Relaxed structures: C4H4I2ZnN2

Hydrostatic pressure was applied to C4H4I2ZnN2. The atoms and the lattice relaxed at each pressure.

C4H4I2ZnN2 (started in Imma), at 1.5 GPa, relaxed in rVV10:
{"group": "C2/c", "cell": {"a": 10.707, "b": 12.792, "c": 7.242, "beta": 132.55}, "sites": [["C", "8f", 0, 0.2378, 0.9346], ["C", "8f", 0, 0.3346, 0.8454], ["H", "8f", 0, 0.2312, 0.0842], ["H", "8f", 0.0001, 0.4065, 0.9252], ["I", "8f", 0.2496, 0.0777, 0.4996], ["N", "8f", 0, 0.1472, 0.6576], ["Zn", "4a", 0, 0, 0]]}

C4H4I2ZnN2 (started in Imma), at 3 GPa, relaxed in rVV10:
{"group": "C2/c", "cell": {"a": 10.513, "b": 12.595, "c": 7.181, "beta": 132.78}, "sites": [["C", "8f", 0.0012, 0.3382, 0.8473], ["C", "8f", 0.0021, 0.24, 0.9381], ["H", "8f", 0.0025, 0.4112, 0.9286], ["H", "8f", 0.0043, 0.2333, 0.091], ["I", "8f", 0.2478, 0.4201, 0.4982], ["N", "8f", 0.0009, 0.1481, 0.844], ["Zn", "4a", 0, 0, 0]]}

C4H4I2ZnN2 (started in Imma), at 6 GPa, relaxed in rVV10:
{"group": "C2/c", "cell": {"a": 10.222, "b": 12.329, "c": 7.088, "beta": 133.11}, "sites": [["C", "8f", 0.0029, 0.3432, 0.85], ["C", "8f", 0.005, 0.2431, 0.943], ["H", "8f", 0.0061, 0.4177, 0.9338], ["H", "8f", 0.0092, 0.2363, 0.0997], ["I", "8f", 0.2453, 0.4171, 0.4967], ["N", "8f", 0.0022, 0.1495, 0.8462], ["Zn", "4a", 0, 0, 0]]}
